Relaxed structures: KCd13

In KCd13, one Cd atom in 26 (12-fold site) was replaced by Mg, Al or In. All runs used one cell of 28 atoms, in which the atoms and the lattice relaxed.

KCd13 (Fm-3c), relaxed in PBEsol (GPAW):
{"group": "Fm-3c", "cell": {"a": 13.647}, "sites": [["Cd", "8b", 0, 0, 0], ["Cd", "96i", 0, 0.1207, 0.3195], ["K", "8a", 0.25, 0.25, 0.25]]}

Mg substituting for Cd (12-fold site) in KCd13 (Fm-3c), 1 in 26, relaxed in PBEsol (GPAW):
{"group": "Fm-3", "cell": {"a": 13.629}, "sites": [["Cd", "4b", 0, 0, 0.5], ["Cd", "48h", 0, 0.1218, 0.3197], ["Cd", "48h", 0, 0.1799, 0.1195], ["K", "8c", 0.25, 0.25, 0.25], ["Mg", "4a", 0, 0, 0]]}

Al substituting for Cd (12-fold site) in KCd13 (Fm-3c), 1 in 26, relaxed in PBEsol (GPAW):
{"group": "Fm-3", "cell": {"a": 13.601}, "sites": [["Al", "4a", 0, 0, 0], ["Cd", "4b", 0, 0, 0.5], ["Cd", "48h", 0, 0.1234, 0.3197], ["Cd", "48h", 0, 0.1785, 0.1181], ["K", "8c", 0.25, 0.25, 0.25]]}

In substituting for Cd (12-fold site) in KCd13 (Fm-3c), 1 in 26, relaxed in PBEsol (GPAW):
{"group": "Fm-3", "cell": {"a": 13.67}, "sites": [["Cd", "4b", 0, 0, 0.5], ["Cd", "48h", 0, 0.1194, 0.3198], ["Cd", "48h", 0, 0.1814, 0.123], ["In", "4a", 0, 0, 0], ["K", "8c", 0.25, 0.25, 0.25]]}
